Relaxed structures: Ta2RuNiSi2

One point defect at a time was put into Ta2RuNiSi2: Si-on-Ni antisite; Ru vacancy; Si interstitial. The perfect cell has 24 atoms. Its lattice was held, and the atoms relaxed.

A neutral Si-on-Ni antisite in Ta2RuNiSi2 (R3m), 24-atom cell, spin-polarized, relaxed in r2SCAN:
{"group": "R3m", "cell": {"a": 8.155, "c": 19.95}, "sites": [["Ni", "9b", 0.1683, 0.3365, 0.3344], ["Ru", "3a", 0, 0, 0.5019], ["Ru", "9b", 0.1681, 0.3363, 0.8353], ["Si", "3a", 0, 0, 0.3773], ["Si", "3a", 0, 0, 0.8704], ["Si", "3a", 0, 0, 0.9877], ["Si", "9b", 0.0074, 0.5037, 0.3747], ["Si", "9b", 0.1675, 0.335, 0.2096], ["Ta", "3a", 0, 0, 0.1194], ["Ta", "3a", 0, 0, 0.6285], ["Ta", "9b", 0.0013, 0.5006, 0.1241], ["Ta", "9b", 0.1754, 0.3508, 0.9602]]}

A neutral Si-on-Ni antisite in Ta2RuNiSi2 (R3m), 24-atom cell, spin-polarized, relaxed in PBEsol:
{"group": "R3m", "cell": {"a": 8.123, "c": 19.872}, "sites": [["Ni", "9b", 0.1684, 0.3368, 0.3344], ["Ru", "3a", 0, 0, 0.5019], ["Ru", "9b", 0.1679, 0.3359, 0.8352], ["Si", "3a", 0, 0, 0.3771], ["Si", "3a", 0, 0, 0.8703], ["Si", "3a", 0, 0, 0.9885], ["Si", "9b", 0.0063, 0.5032, 0.3747], ["Si", "9b", 0.1676, 0.3352, 0.2097], ["Ta", "3a", 0, 0, 0.119], ["Ta", "3a", 0, 0, 0.6287], ["Ta", "9b", 0.0012, 0.5006, 0.1237], ["Ta", "9b", 0.1752, 0.3505, 0.9605]]}

A neutral Ru vacancy in Ta2RuNiSi2 (R3m), 24-atom cell, relaxed in r2SCAN:
{"group": "R3m", "cell": {"a": 8.155, "c": 19.95}, "sites": [["Ni", "3a", 0, 0, 0.4994], ["Ni", "9b", 0.1681, 0.3363, 0.8322], ["Ru", "9b", 0.0025, 0.5012, 0.0005], ["Si", "3a", 0, 0, 0.3753], ["Si", "3a", 0, 0, 0.8716], ["Si", "9b", 0.0067, 0.5033, 0.3768], ["Si", "9b", 0.0136, 0.5068, 0.8746], ["Ta", "3a", 0, 0, 0.1062], ["Ta", "3a", 0, 0, 0.6214], ["Ta", "9b", 0.006, 0.503, 0.1279], ["Ta", "9b", 0.0437, 0.5218, 0.6296]]}

A neutral Ru vacancy in Ta2RuNiSi2 (R3m), 24-atom cell, relaxed in PBEsol:
{"group": "R3m", "cell": {"a": 8.123, "c": 19.872}, "sites": [["Ni", "3a", 0, 0, 0.4995], ["Ni", "9b", 0.1683, 0.3366, 0.8323], ["Ru", "9b", 0.0029, 0.5014, 0.0004], ["Si", "3a", 0, 0, 0.3755], ["Si", "3a", 0, 0, 0.8713], ["Si", "9b", 0.0072, 0.5036, 0.3768], ["Si", "9b", 0.0138, 0.5069, 0.8746], ["Ta", "3a", 0, 0, 0.1062], ["Ta", "3a", 0, 0, 0.6212], ["Ta", "9b", 0.0058, 0.5029, 0.1281], ["Ta", "9b", 0.0445, 0.5222, 0.6296]]}
